Computed properties of PdAg2Cu3Sn6 (P3m1)

This crystal was derived from CoAu2Cu3Sn6 (P3m1; itself made from SnCu by substitution) by replacing Au by Ag, then replacing Co by Pd.

The geometry is from r2SCAN (VASP, 500 eV cutoff) under symmetry constraints. Single-point runs followed with the hybrid HSE06 (VASP). Values from PBEsol (GPAW) and the machine-learned potential PET-OMat-S follow a separate relaxation.

Computing times, on virtual CPUs of a shared Intel Xeon server
Method | k-points | One run
r2SCAN (VASP) | 8×8×2 | not given
PBEsol (GPAW) | 8×8×2 | 98 s on 8 CPUs
rSCAN (GPAW) | 8×8×2 | 19 min on 8 CPUs
MVS (VASP) | 8×8×2 | not given
HSE06 (VASP) | 8×8×2 | not given
PET-OMat-S | n/a | under 1 s on 1 CPU
One run is the wall time to compute the 12-atom cell from scratch, at fixed geometry with those k-points, plus any analysis of its bands, orbitals and charges, which differs between methods. HSE06 (VASP) takes its exact exchange from every second k-point along each axis.

Optical values are for the mean permittivity over polarisations, from direct transitions, broadened by 0.1 eV or more, and lack excitons, local fields and phonons. They have a k-mesh of their own (12×12×4), which can leave them a few per cent off. Free electrons have Gaussian fillings of 0.2 eV here, and an assumed damping of 0.1 eV. In tests on known metals, the reflectance of orange or red light was typically 5 points off, but up to 30 in coloured ones such as copper and gold. In tests on known crystals, the index and extinction at 193 nm were typically 0.1 off, and at times 0.6. HSE06 tends to make a metal's bands too wide and its moments too large, so a GGA is often nearer to measurement. The density of states is a broadened average over interpolated bands, and can be 20% or more from the value at the Fermi level itself.

The crystal is trigonal (P3m1). Its primitive cell in extended XYZ format, in Å:
12
Lattice="4.1876 0 0 -2.0938 3.6266 0 0 0 16.0737" pbc="T T T"
Pd 0 0 15.937
Cu 0 0 5.402
Cu 0 0 10.817
Cu 0 0 13.309
Sn 0 2.418 1.099
Sn 2.094 1.209 4.227
Sn 0 2.418 6.565
Sn 2.094 1.209 9.663
Sn 0 2.418 12.061
Sn 2.094 1.209 14.593
Ag 0 0 2.69
Ag 0 0 8.116

Property | Method and value
Formation energy (eV/atom) | r2SCAN gives −0.048, PBEsol gives −0.133, PET-OMat-S gives −0.086
Volume per atom (Å³) | r2SCAN gives 20.34, PBEsol gives 19.82, PET-OMat-S gives 21.18
Reflectance at 589 nm (%) | r2SCAN gives 77.1, PBEsol gives 79.4
Refractive index at 589 nm | r2SCAN gives 1.97, PBEsol gives 1.84
Extinction coefficient at 193 nm | r2SCAN gives 1.89, PBEsol gives 1.94
Bulk modulus (GPa) | PET-OMat-S gives 66
Density of states within 0.4 eV of E_F (states/eV per atom) | r2SCAN gives 0.35, HSE06 gives 0.30, PBEsol gives 0.36

It has no band gap in r2SCAN. It has none in HSE06 either.

At 0 K, PET-OMat-S finds no imaginary vibration in a supercell of 48 atoms.